Relaxed structures: Ti2N

Biaxial strain was applied to Ti2N in the (001) plane. Positive strain is tensile. The atoms and the rest of the lattice relaxed, so that the only stress is the imposed one.

Ti2N (P42/mnm), -1% biaxial strain in the (001) plane, relaxed in PBE (VASP):
{"group": "P4_2/mnm", "cell": {"a": 4.905, "c": 3.05}, "sites": [["N", "2a", 0, 0, 0], ["Ti", "4f", 0.2035, 0.7965, 0.5]]}

Ti2N (P42/mnm), -0.5% biaxial strain in the (001) plane, relaxed in PBE (VASP):
{"group": "P4_2/mnm", "cell": {"a": 4.93, "c": 3.042}, "sites": [["N", "2a", 0, 0, 0], ["Ti", "4f", 0.2033, 0.7967, 0.5]]}

Ti2N (P42/mnm), +0.5% biaxial strain in the (001) plane, relaxed in PBE (VASP):
{"group": "P4_2/mnm", "cell": {"a": 4.979, "c": 3.028}, "sites": [["N", "2a", 0, 0, 0], ["Ti", "4f", 0.2029, 0.7971, 0.5]]}

Ti2N (P42/mnm), +1% biaxial strain in the (001) plane, relaxed in PBE (VASP):
{"group": "P4_2/mnm", "cell": {"a": 5.004, "c": 3.021}, "sites": [["N", "2a", 0, 0, 0], ["Ti", "4f", 0.2026, 0.7974, 0.5]]}

Ti2N (P42/mnm), +1% biaxial strain in the (001) plane, other dimensions held, relaxed in PBE (VASP):
{"group": "P4_2/mnm", "cell": {"a": 5.004, "c": 3.035}, "sites": [["N", "2a", 0, 0, 0], ["Ti", "4f", 0.2025, 0.7975, 0.5]]}
